Tetragonal ScPt2Cd from first principles

This crystal was derived from ScPt2In (I-4m2) by replacing In by Cd.

The geometry is from r2SCAN (our DFT code, 500 eV cutoff) under symmetry constraints. Values from the hybrid HSE06 (our DFT code) follow a separate relaxation.

Computing times, on virtual CPUs of a shared AMD EPYC server
Method | k-points | One run
r2SCAN (our DFT code) | 14×14×14 | 2 min on 1 CPU
r2SCAN+D3(BJ)-ATM+SOC (our DFT code) | 14×14×14 | 2.7 min on 2 CPUs
HSE06 (our DFT code) | 11×11×11 | 2.8 min on 8 CPUs
HISS (our DFT code) | 11×11×11 | 2.8 min on 8 CPUs
RPA@r2SCAN (VASP) | n/a | not given
One run is the wall time to compute the 4-atom cell from scratch, at fixed geometry with those k-points, plus any analysis of its bands, orbitals and charges, which differs between methods. The RPA's time for a cell covers about twenty starts of its program, on the primitive cell and several k-meshes, which count as one run.

The plasma energy is the unscreened one, from the bands' slopes on the Fermi surface, which was sampled on a fine grid of its own, and not on the k-mesh. It is not the plasmon's energy, which is shifted by transitions between bands. Among metals that have been measured, Drude fits to optical data mostly come within 10% of such values for simple and noble metals. They are up to about 40% lower for transition metals and their compounds, and lower still for strongly correlated ones. The mean over directions is a root mean square. Spin-orbit coupling can matter with Pt: in tests on metals with 5d elements, it lowered the plasma energy by 5% typically and 17% at most. The resistivity is only the part that phonons cause in a perfect, ordered crystal, by the Boltzmann equation with harmonic phonons and no thermal expansion. In tests, half of 74 compounds measured 1.1 to 2 times r2SCAN's value, or 1.2 to 2.1 times PBEsol's, in part from their defects. A quarter measured more, carbides often several times as much, and a few about a third less than was computed. Spin-orbit coupling is left out, and can matter with Pt: in tests with Ta, W, Re, Ir and Pt, leaving it out put the resistivity 4 to 36% low. The mean over directions is the inverse of the mean conductivity, and is near a polycrystal's value. HSE06 tends to make a metal's bands too wide and its moments too large, so a GGA is often nearer to measurement.

Tetragonal, I-4m2 (No. 119), with a = 3.935 Å, c = 8.795 Å
Sc 2a (0, 0, 0)
Cd 2c (0, 1/2, 1/4)
Pt 2b (0, 0, 1/2), 2d (1/2, 0, 1/4)

Method | Formation energy (eV/atom) | Volume per atom (Å³) | Resistivity from phonons at 300 K (mean over directions), in μΩ cm | Drude plasma energy (mean over directions), in eV
r2SCAN | −0.896 | 17.03 | 10.1 | 4.64
HSE06 | −0.971 | 17.04 | n/a | n/a

It has no band gap in r2SCAN. It has none in HSE06 or HISS either.

At 0 K, r2SCAN finds no imaginary vibration in a supercell of 500 atoms. The RPA's numerical error is about 5 meV per atom in a crystal with a clear gap and 15 in one without, or at times three times that, so it doesn't resolve smaller differences. In RPA@r2SCAN (VASP), at the r2SCAN geometry, this crystal's formation energy from the elements is −0.867 eV/atom.